Relaxed structures: TiNbMo2

Films of TiNbMo2 with (010) faces were cut to different thicknesses. Each has the bulk's composition, and bare surfaces. Indices refer to the conventional cell of the ordered crystal (Imm2). The in-plane lattice was held at the bulk's, and all atoms relaxed.

The (010) surface of TiNbMo2 (Imm2), 4.5 Å film, relaxed in PBE:
8
Lattice="9.2082 0 0 0 3.1923 0 0 0 15.2366" pbc="T T F"
Ti 0.106 0 6.503
Nb 6.797 1.596 6.484
Mo 4.51 0 6.716
Mo 2.399 1.596 6.738
Mo 7.003 0 8.498
Mo 9.114 1.596 8.521
Ti 4.71 1.596 8.734
Nb 2.193 0 8.752

The (010) surface of TiNbMo2 (Imm2), 6.7 Å film, relaxed in PBE:
12
Lattice="9.2082 0 0 0 3.1923 0 0 0 17.4732" pbc="T T F"
Mo 4.512 0 6.548
Nb 6.764 1.596 6.54
Ti 0.079 0 6.618
Mo 2.464 1.596 6.554
Nb 2.308 0 8.737
Mo 6.904 0 8.737
Ti 4.632 1.596 8.737
Mo 9.164 1.596 8.737
Ti 0.079 0 10.856
Mo 4.512 0 10.925
Mo 2.464 1.596 10.919
Nb 6.764 1.596 10.933

The (010) surface of TiNbMo2 (Imm2), 8.9 Å film, relaxed in PBE:
16
Lattice="9.2082 0 0 0 3.1923 0 0 0 19.7098" pbc="T T F"
Nb 6.734 1.596 6.541
Ti 0.116 0 6.595
Mo 4.51 0 6.619
Mo 2.457 1.596 6.63
Mo 6.93 0 8.655
Mo 9.169 1.596 8.656
Nb 2.278 0 8.776
Ti 4.639 1.596 8.807
Ti 0.035 0 10.903
Nb 6.882 1.596 10.934
Mo 4.565 0 11.054
Mo 2.326 1.596 11.055
Mo 7.061 0 13.079
Ti 4.721 1.596 13.115
Mo 9.114 1.596 13.091
Nb 2.13 0 13.169
